K2ZnMnF7 (Imma)

The starting structure is that of Na2MgFeF7 (Imma), with Fe replaced by Mn, Na replaced by K, and Mg replaced by Zn.

Method
VASP relaxed the atoms and the lattice in PBE+U, with PBE PAW potentials (F, K_sv, Mn_pv, Zn), a 520 eV cutoff, Gaussian smearing of 0.05 eV, U = 3.9 eV on Mn d and 4×4×4 k-points along the computed cell's own vectors. r2SCAN was run once at that geometry, with no U, from the same starting spins. The spins are collinear and spin–orbit coupling is left out, so no moment has an orbital part. An atom's moment is the part within a sphere round it, so the atoms' moments needn't add up to the cell's. In a test, such moments on V to Ni lay typically 0.2 to 0.4 μB from measured ordered moments. In a test, a search of spin orders like the one below ended with antiparallel spins for three in four known antiferromagnets, and with parallel ones for seven in eight ferromagnets.

Computing times, on virtual CPUs of a shared Intel Xeon server
Method | k-points | Work | Runs | Total CPU time
PBE+U (VASP) | 4×4×4 | 1 cell of 22 atoms, relaxed | 3 | 2.1 h
r2SCAN (VASP) | 4×4×4 | 1 cell of 22 atoms, fixed geometry | 1 | 3.1 h
A total includes any relaxation, mostly from another method's geometry, and further runs for band edges, spin states, other properties or references, whose cells and meshes can differ.

The PBE+U formation energy is against the pure elements, each relaxed by the same method but with no U on Mn. It includes the fitted corrections of Wang et al. (2021) that the Materials Project uses: −0.462 eV for each F and −1.668 eV for each Mn. In a test on known compounds, such values lay typically 0.05 eV per atom from measured enthalpies, and over 0.18 in one case of ten. It doesn't show whether the crystal is stable against other compounds.

Structure
The crystal is orthorhombic (Imma). Its 22-atom cell in JSON:
{"lattice_angstrom": [[-3.8597, 5.4117, 4.0124], [3.8597, -5.4117, 4.0124], [3.8597, 5.4117, -4.0124]], "species": ["F", "F", "F", "F", "F", "F", "F", "F", "F", "F", "F", "F", "F", "F", "K", "K", "K", "K", "Mn", "Mn", "Zn", "Zn"], "fractional": [[0.7869, 0.7031, 0.0838], [0.1194, 0.7031, 0.4162], [0.5439, 0.6203, 0.3085], [0.8119, 0.2354, 0.1915], [0.8119, 0.6203, 0.5765], [0.5439, 0.2354, 0.9235], [0.4561, 0.7646, 0.0765], [0.1881, 0.3797, 0.4235], [0.1881, 0.7646, 0.8085], [0.4561, 0.3797, 0.6915], [0.5976, 0.8476, 0.75], [0.2131, 0.2969, 0.9162], [0.8806, 0.2969, 0.5838], [0.4024, 0.1524, 0.25], [0.0, 0.0, 0.0], [0.5, 0.0, 0.5], [0.0, 0.5, 0.0], [0.0, 0.0, 0.5], [0.5, 0.5, 0.0], [0.0, 0.5, 0.5], [0.5, 0.0, 0.0], [0.5, 0.5, 0.5]]}

Spin moments in μB, in the same order of atoms:
PBE+U: −0.02 −0.02 0.02 0.02 0.02 0.02 0.02 0.02 0.02 0.02 0.00 −0.02 −0.02 0.00 0.00 0.00 0.00 0.00 3.83 3.83 0.00 0.00
r2SCAN: 0.00 0.00 0.04 0.04 0.04 0.04 0.04 0.04 0.04 0.04 0.00 0.00 0.00 0.00 0.00 0.00 0.00 0.00 3.75 3.75 0.01 0.01

Results
Net spin moment of the 22-atom cell: PBE+U gives 8.00 μB, r2SCAN gives 8.00 μB
Formation energy: PBE+U gives −2.890 eV/atom
Volume: PBE+U gives 15.24 Å³ per atom

In PBE+U the state given has parallel spins, and a gap at the computed k-points. Its spins started with sizes of 5 μB on Mn. The crystal was first relaxed from a start with parallel spins, and one other pattern of signs was then tried at that geometry. The first state is the one given. The other had antiparallel spins that cancel, and lay within 1 meV per atom of Mn of it, above or below. So small a difference leaves the true order open. The relaxation kept the symmetry of the atoms and their starting spins. Any distortions of under 0.02 Å were then averaged out.